Crystal record: Ca2ZnSnN (P4/mmm)

Ca2ZnSnN was modelled from Ca2MgSnN (P4/mmm) by replacing Mg by Zn.

Method
We optimised the atoms and lattice with plane-wave r2SCAN in our DFT code, keeping the symmetry. For comparison we relaxed it with PBEsol (our DFT code).

Computing times, on virtual CPUs of a shared AMD EPYC server
Method | k-points | One run
r2SCAN (our DFT code) | 7×7×8 | 28 s on 1 CPU
PBEsol (our DFT code) | 7×7×8 | 21 s on 1 CPU
r2SCAN+D3(BJ) (VASP) | 7×7×8 | not given
TM (VASP) | 7×7×8 | not given
HSE06 (our DFT code) | 6×6×7 | 54 s on 2 CPUs
One run is the wall time to compute the 5-atom cell from scratch, at fixed geometry with those k-points, plus any analysis of its bands, orbitals and charges, which differs between methods.

A machine-learned potential finds that this structure, once disturbed, distorts and gains at least 20 meV per atom. The plasma energy is the unscreened one, from the bands' slopes on the Fermi surface, which was sampled on a fine grid of its own, and not on the k-mesh. It is not the plasmon's energy, which is shifted by transitions between bands. Among metals that have been measured, Drude fits to optical data mostly come within 10% of such values for simple and noble metals. They are up to about 40% lower for transition metals and their compounds, and lower still for strongly correlated ones. The mean over directions is a root mean square, and can be far from the value in any one direction: here the values in the basal plane and along c differ by a factor of up to 2.5. The product ρλ of resistivity and mean free path follows from the Fermi surface alone, which was sampled on a fine grid of its own, and not on the k-mesh. It assumes one mean free path λ for all electrons, and gives neither ρ nor λ by itself. The smaller it is, the less resistivity a thin film's or wire's surfaces add. As a guide to real films it is rough: among metals that have been measured, fits to resistivity against thickness match it for some, and are larger for most, at times tenfold. The mean over directions is a harmonic one, and can be far from the value in any one direction: here the values in the basal plane and along c differ by a factor of up to 3.2.

Structure
The crystal is tetragonal (P4/mmm). Its primitive cell in POSCAR format:
Ca2ZnSnN
1.0
5.1766 0 0
0 5.1766 0
0 0 3.8213
N Zn Ca Sn
1 1 2 1
Direct
0 0 0.5
0 0 0
0 0.5 0.5
0.5 0 0.5
0.5 0.5 0

Stability
At 0 K, PBEsol finds it unstable, with imaginary vibration at the zone centre (down to 52i cm⁻¹).

Properties
Property | r2SCAN | PBEsol
Formation energy (eV/atom) | −0.644 | −0.605
Volume per atom (Å³) | 20.48 | 19.89
Drude plasma energy (mean over directions), in eV | 3.42 | 3.49
Resistivity times mean free path, ρλ (mean over directions), in 10⁻¹⁶ Ω m² | 25.3 | 22.7

It has no band gap in r2SCAN, and the states at the Fermi level are mainly Sn p. It has none in HSE06 either.